Relaxed structures: TiMo2S2Se4

A uniaxial stress strained TiMo2S2Se4 along [1-100]. Positive strain is tensile. Indices refer to the conventional cell of the ordered crystal (P3m1). The atoms and the rest of the lattice relaxed, so that the only stress is the imposed one.

TiMo2S2Se4 (P3m1), unstable to distortion according to a learned potential, relaxed in rev-vdW-DF2 (VASP):
{"group": "P3m1", "cell": {"a": 3.31, "c": 19.401}, "sites": [["Mo", "1a", 0, 0, 0.3472], ["Mo", "1b", "1/3", "2/3", 0.6794], ["S", "1b", "1/3", "2/3", 0.0775], ["S", "1b", "1/3", "2/3", 0.9218], ["Se", "1a", 0, 0, 0.5933], ["Se", "1a", 0, 0, 0.7658], ["Se", "1b", "1/3", "2/3", 0.2609], ["Se", "1b", "1/3", "2/3", 0.4334], ["Ti", "1a", 0, 0, 0]]}

TiMo2S2Se4 (P3m1), -1% uniaxial strain along [1-100], relaxed in r2SCAN+D3(BJ) (VASP):
{"group": "Cm", "cell": {"a": 5.678, "b": 3.321, "c": 19.463, "beta": 90.0}, "sites": [["Mo", "2a", 0.333, 0, 0.321], ["Mo", "2a", 0.4999, 0.5, 0.6526], ["S", "2a", 0.3343, 0, 0.0773], ["S", "2a", 0.3343, 0, 0.9228], ["Se", "2a", 0.334, 0, 0.5676], ["Se", "2a", 0.3341, 0, 0.7379], ["Se", "2a", 0.4988, 0.5, 0.2357], ["Se", "2a", 0.4988, 0.5, 0.406], ["Ti", "2a", 0.4996, 0.5, 0.9999]]}

TiMo2S2Se4 (P3m1), -1% uniaxial strain along [1-100], relaxed in rev-vdW-DF2 (VASP):
{"group": "Cm", "cell": {"a": 5.676, "b": 3.319, "c": 19.434, "beta": 90.0}, "sites": [["Mo", "2a", 0.333, 0, 0.6794], ["Mo", "2a", 0.4999, 0.5, 0.3472], ["S", "2a", 0.3342, 0, 0.9218], ["S", "2a", 0.3344, 0, 0.0776], ["Se", "2a", 0.3341, 0, 0.2608], ["Se", "2a", 0.3342, 0, 0.4334], ["Se", "2a", 0.4987, 0.5, 0.5932], ["Se", "2a", 0.4988, 0.5, 0.7658], ["Ti", "2a", 0.4994, 0.5, 0.0001]]}

TiMo2S2Se4 (P3m1), -2% uniaxial strain along [1-100], relaxed in r2SCAN+D3(BJ) (VASP):
{"group": "Cm", "cell": {"a": 5.621, "b": 3.33, "c": 19.491, "beta": 90.01}, "sites": [["Mo", "2a", 0.333, 0, 0.6791], ["Mo", "2a", 0.4995, 0.5, 0.3473], ["S", "2a", 0.335, 0, 0.0772], ["S", "2a", 0.3351, 0, 0.9227], ["Se", "2a", 0.3345, 0, 0.262], ["Se", "2a", 0.3346, 0, 0.4325], ["Se", "2a", 0.4979, 0.5, 0.594], ["Se", "2a", 0.498, 0.5, 0.7644], ["Ti", "2a", 0.499, 0.5, 0.0001]]}

TiMo2S2Se4 (P3m1), -2% uniaxial strain along [1-100], relaxed in rev-vdW-DF2 (VASP):
{"group": "Cm", "cell": {"a": 5.618, "b": 3.328, "c": 19.466, "beta": 90.01}, "sites": [["Mo", "2a", 0.3327, 0, 0.6793], ["Mo", "2a", 0.4996, 0.5, 0.3471], ["S", "2a", 0.3353, 0, 0.9219], ["S", "2a", 0.3355, 0, 0.0778], ["Se", "2a", 0.3348, 0, 0.2607], ["Se", "2a", 0.3349, 0, 0.4334], ["Se", "2a", 0.4974, 0.5, 0.5931], ["Se", "2a", 0.4975, 0.5, 0.7659], ["Ti", "2a", 0.499, 0.5, 0.0001]]}

TiMo2S2Se4 (P3m1), -3% uniaxial strain along [1-100], relaxed in r2SCAN+D3(BJ) (VASP):
{"group": "Cm", "cell": {"a": 5.563, "b": 3.341, "c": 19.511, "beta": 90.05}, "sites": [["Mo", "2a", 0.0001, 0, 0.6528], ["Mo", "2a", 0.3319, 0, 0.3209], ["S", "2a", 0.3357, 0, 0.9226], ["S", "2a", 0.3362, 0, 0.0772], ["Se", "2a", 0.3359, 0, 0.5676], ["Se", "2a", 0.3364, 0, 0.7382], ["Se", "2a", 0.4956, 0.5, 0.2355], ["Se", "2a", 0.4961, 0.5, 0.4061], ["Ti", "2a", 0.4985, 0.5, 0.9998]]}

TiMo2S2Se4 (P3m1), -3% uniaxial strain along [1-100], relaxed in rev-vdW-DF2 (VASP):
{"group": "Cm", "cell": {"a": 5.561, "b": 3.339, "c": 19.497, "beta": 90.01}, "sites": [["Mo", "2a", 0.3322, 0, 0.3206], ["Mo", "2a", 0.4997, 0.5, 0.653], ["S", "2a", 0.3363, 0, 0.0781], ["S", "2a", 0.3363, 0, 0.9222], ["Se", "2a", 0.3358, 0, 0.5666], ["Se", "2a", 0.3359, 0, 0.7395], ["Se", "2a", 0.496, 0.5, 0.234], ["Se", "2a", 0.496, 0.5, 0.4069], ["Ti", "2a", 0.4983, 0.5, 0.9998]]}

TiMo2S2Se4 (P3m1), -3% uniaxial strain along [1-100], other dimensions held, relaxed in r2SCAN+D3(BJ) (VASP):
{"group": "Cm", "cell": {"a": 5.563, "b": 3.311, "c": 19.438, "beta": 90.0}, "sites": [["Mo", "2a", 0.3332, 0, 0.6792], ["Mo", "2a", 0.4997, 0.5, 0.347], ["S", "2a", 0.3348, 0, 0.0779], ["S", "2a", 0.335, 0, 0.9225], ["Se", "2a", 0.3351, 0, 0.261], ["Se", "2a", 0.3351, 0, 0.4328], ["Se", "2a", 0.4978, 0.5, 0.5934], ["Se", "2a", 0.4978, 0.5, 0.7652], ["Ti", "2a", 0.4982, 0.5, 0.0004]]}

TiMo2S2Se4 (P3m1), -3% uniaxial strain along [1-100], other dimensions held, relaxed in rev-vdW-DF2 (VASP):
{"group": "Cm", "cell": {"a": 5.561, "b": 3.31, "c": 19.401, "beta": 90.0}, "sites": [["Mo", "2a", 0.3324, 0, 0.6794], ["Mo", "2a", 0.4997, 0.5, 0.3467], ["S", "2a", 0.3357, 0, 0.9217], ["S", "2a", 0.3359, 0, 0.0786], ["Se", "2a", 0.3353, 0, 0.4338], ["Se", "2a", 0.3353, 0, 0.2595], ["Se", "2a", 0.4968, 0.5, 0.5925], ["Se", "2a", 0.4968, 0.5, 0.7667], ["Ti", "2a", 0.4986, 0.5, 0.0004]]}
